Relaxed structures: La2AsBi

The As and Bi atoms of La2AsBi were arranged in different patterns on the sites that they share. All patterns used one cell of 16 atoms with 8 of these sites, and the atoms and the lattice relaxed.

La2AsBi (Imma), relaxed in PBEsol (VASP):
{"group": "Imma", "cell": {"a": 8.942, "b": 12.672, "c": 8.983}, "sites": [["As", "4a", 0, 0, 0], ["As", "4d", 0.25, 0.25, 0.75], ["Bi", "4b", 0, 0, 0.5], ["Bi", "4c", 0.25, 0.25, 0.25], ["La", "4e", 0, 0.25, 0.5137], ["La", "4e", 0, 0.25, 0.9873], ["La", "8g", 0.25, 0.0066, 0.75]]}

La2AsBi (Fd-3m), relaxed in PBEsol (VASP):
{"group": "Fd-3m", "origin": 2, "cell": {"a": 12.655}, "sites": [["As", "16d", 0, 0, 0.5], ["Bi", "16c", 0, 0, 0], ["La", "32e", 0.0066, 0.0066, 0.7434]]}
